Trigonal VMoSi3C5 from first principles

VMoSi3C5 was modelled from TaWSi3C5 (P3m1; itself made from SiC by substitution) by replacing W by Mo, then replacing Ta by V.

We optimised the atoms and lattice with plane-wave r2SCAN in VASP, keeping the symmetry. We then ran the hybrid HSE06 (VASP) on the result. For comparison we relaxed it with PBEsol (VASP).

Computing times, on virtual CPUs of a shared Intel Xeon server
Method | k-points | One run
r2SCAN (VASP) | 11×11×2 | not given
r2SCAN (GPAW) | 11×11×2 | 2.4 min on 2 CPUs
PBEsol (VASP) | 11×11×2 | not given
r2SCAN+rVV10 (VASP) | 11×11×2 | not given
SCAN+rVV10 (VASP) | 11×11×2 | not given
HSE06 (VASP) | 16×16×4 | not given
RPA@r2SCAN (VASP) | n/a | not given
One run is the wall time to compute the 10-atom cell from scratch, at fixed geometry with those k-points, plus any analysis of its bands, orbitals and charges, which differs between methods. HSE06 (VASP) takes its exact exchange from every second k-point along each axis. The RPA's time for a cell covers about twenty starts of its program, on the primitive cell and several k-meshes, which count as one run.

A machine-learned potential finds that this structure, once disturbed, distorts and gains at least 92 meV per atom. The formation energy's elemental references include diamond-cubic C. HSE06 tends to make a metal's bands too wide and its moments too large, so a GGA is often nearer to measurement. The density of states is a broadened average over interpolated bands, and can be 20% or more from the value at the Fermi level itself.

The crystal is trigonal (P3m1). Its primitive cell in JSON:
{"lattice_angstrom": [[3.0969, 0.0, 0.0], [-1.5484, 2.682, 0.0], [0.0, 0.0, 13.2773]], "species": ["C", "C", "C", "C", "C", "Si", "Si", "Si", "V", "Mo"], "fractional": [[0.0, 0.0, 0.9346], [0.6667, 0.3333, 0.3677], [0.3333, 0.6667, 0.1368], [0.0, 0.0, 0.5566], [0.3333, 0.6667, 0.7465], [0.0, 0.0, 0.412], [0.0, 0.0, 0.7926], [0.3333, 0.6667, 0.6022], [0.3333, 0.6667, 0.9929], [0.6667, 0.3333, 0.208]]}

Property | Method and value
Formation energy (eV/atom) | r2SCAN gives −0.065, PBEsol gives 0.036
Volume per atom (Å³) | r2SCAN gives 11.03, PBEsol gives 10.95
Density of states at E_F (states/eV per atom) | r2SCAN gives 0.27, HSE06 gives 0.19, PBEsol gives 0.28

It has no band gap in r2SCAN, and the states at the Fermi level are mainly Mo d and V d. It has none in HSE06 either.

At 0 K, the machine-learned potential PET-MAD-S 1.6 finds no imaginary vibration in a supercell of 40 atoms. The RPA's numerical error is about 5 meV per atom in a crystal with a clear gap and 15 in one without, or at times three times that, so it doesn't resolve smaller differences. In RPA@r2SCAN (VASP), at the r2SCAN geometry, this crystal's formation energy from the elements is 0.029 eV/atom.